Relaxed structures: VPt2Se4Te2

Biaxial strain was applied to VPt2Se4Te2 in the (0001) plane. Positive strain is tensile. Indices refer to the conventional cell of the ordered crystal (P-3m1). The atoms and the rest of the lattice relaxed, so that the only stress is the imposed one.

VPt2Se4Te2 (P-3m1), -2% biaxial strain in the (0001) plane, spin-polarized, relaxed in PBE+D3(BJ) (VASP):
{"group": "P-3m1", "cell": {"a": 3.734, "c": 16.054}, "sites": [["Pt", "2c", 0, 0, 0.3191], ["Se", "2d", "1/3", "2/3", 0.0857], ["Se", "2d", "1/3", "2/3", 0.7653], ["Te", "2d", "1/3", "2/3", 0.4116], ["V", "1a", 0, 0, 0]]}

VPt2Se4Te2 (P-3m1), -1% biaxial strain in the (0001) plane, spin-polarized, relaxed in PBE+D3(BJ) (VASP):
{"group": "P-3m1", "cell": {"a": 3.772, "c": 15.685}, "sites": [["Pt", "2c", 0, 0, 0.3233], ["Se", "2d", "1/3", "2/3", 0.0865], ["Se", "2d", "1/3", "2/3", 0.7622], ["Te", "2d", "1/3", "2/3", 0.4157], ["V", "1a", 0, 0, 0]]}

VPt2Se4Te2 (P-3m1), +1% biaxial strain in the (0001) plane, spin-polarized, relaxed in PBE+D3(BJ) (VASP):
{"group": "P-3m1", "cell": {"a": 3.848, "c": 15.277}, "sites": [["Pt", "2c", 0, 0, 0.3251], ["Se", "2d", "1/3", "2/3", 0.0863], ["Se", "2d", "1/3", "2/3", 0.7603], ["Te", "2d", "1/3", "2/3", 0.4165], ["V", "1a", 0, 0, 0]]}

VPt2Se4Te2 (P-3m1), +2% biaxial strain in the (0001) plane, spin-polarized, relaxed in PBE+D3(BJ) (VASP):
{"group": "P-3m1", "cell": {"a": 3.886, "c": 15.095}, "sites": [["Pt", "2c", 0, 0, 0.3255], ["Se", "2d", "1/3", "2/3", 0.0859], ["Se", "2d", "1/3", "2/3", 0.7598], ["Te", "2d", "1/3", "2/3", 0.4164], ["V", "1a", 0, 0, 0]]}

VPt2Se4Te2 (P-3m1), +2% biaxial strain in the (0001) plane, other dimensions held, spin-polarized, relaxed in PBE+D3(BJ) (VASP):
{"group": "P-3m1", "cell": {"a": 3.886, "c": 15.473}, "sites": [["Pt", "2c", 0, 0, 0.3256], ["Se", "2d", "1/3", "2/3", 0.0846], ["Se", "2d", "1/3", "2/3", 0.7582], ["Te", "2d", "1/3", "2/3", 0.4149], ["V", "1a", 0, 0, 0]]}
